Monoclinic BaTeF6 from first principles

This crystal was derived from SrTeF6 (C2/m) by replacing Sr by Ba.

How was it computed?
Quantum ESPRESSO relaxed the cell in PBEsol, with GBRV 1.5 ultrasoft PBEsol pseudopotentials, cutoffs of 45 Ry for the orbitals and 360 Ry for the density, and Gaussian smearing of 0.02 eV. That geometry also served for the hybrid HSE06 (VASP) and SCAN+rVV10 (VASP). A copy was also relaxed with r2SCAN (VASP).

Computing times, on virtual CPUs of a shared Intel Xeon server
Method | k-points | One run
PBEsol (Quantum ESPRESSO) | 5×5×5 | 2.1 min on 4 CPUs
r2SCAN (VASP) | 5×5×5 | not given
SCAN+rVV10 (VASP) | 5×5×5 | not given
HSE12 (VASP) | 3×3×3 | not given
HSE06 (VASP) | 3×3×3 | not given
HSE06+BSE (VASP) | 4×4×4 | not given
One run is the wall time to compute the 8-atom cell from scratch, at fixed geometry with those k-points, plus any analysis of its bands, orbitals and charges, which differs between methods. The time of a method with +BSE in its name includes its semilocal bands and screening, but not the run whose gap it borrows.

The relaxed crystal lies within 0.1 Å of the higher symmetry Fm-3m. In a test of crystals so near a higher symmetry, about one in twenty had stopped over 1 meV per atom short of its minimum. Spin-orbit coupling is left out of the properties listed below, though the crystal holds Te. SCAN+rVV10 is the meta-GGA SCAN with nonlocal correlation for dispersion forces. SCAN+rVV10 typically makes a semiconductor's gap 0.8 eV too narrow.

Where are the atoms?
The crystal is monoclinic (C2/m). Its primitive cell in extended XYZ format, in Å:
8
Lattice="5.7222 -3.3098 -0.3623 5.7222 3.3098 -0.3623 -3.4737 0 5.6356" pbc="T T T"
F 2.172 0 1.39
F 5.799 0 3.521
F 3.231 -1.487 3.738
F 4.739 1.487 1.173
F 4.739 -1.487 1.173
F 3.231 1.487 3.738
Ba 0 0 0
Te 3.985 0 2.455

Ba has 6 F at 2.58 Å; Te has 6 F at 2.10 Å.

What does the calculation predict?
Method | Band gap (eV) | Formation energy (eV/atom) | Volume per atom (Å³)
PBEsol | 4.37 | −2.703 | 25.64
HSE06 | 5.64 | n/a | n/a
r2SCAN | 4.83 | −2.912 | 25.33
SCAN+rVV10 | 4.72 | n/a | n/a

In PBEsol the gap is direct; the valence edge is mainly F p and Te s; the conduction edge is mainly Te p and F p. The machine-learned potential PET-MAD-S 1.6 has no result, as it relaxes the crystal to another structure. Excitons were added by the Bethe-Salpeter equation (HSE06+BSE, in VASP), on PBEsol bands moved rigidly to the gap of HSE06. In tests, such excitons' binding energies lay up to 35% above those of published calculations. The ions are held still. In a polar crystal their screening weakens the real binding, at times severalfold if it is well under 1 eV. The equation's k-mesh and limited bands can put its refractive index 5% off, or 10% near the absorption edge. HSE06's gap is often 1 to 3 eV too narrow in a wide-gap crystal, and about 1 eV in a thin film, which puts the excitons too low by as much, and an index up to 15% too high. In HSE06+BSE, the lowest direct exciton's binding energy is 2.04 eV, the lowest bright exciton's energy is 3.60 eV and the mean refractive index at 589 nm is 1.66. The binding energy counts from the smallest direct gap, and that exciton is bright.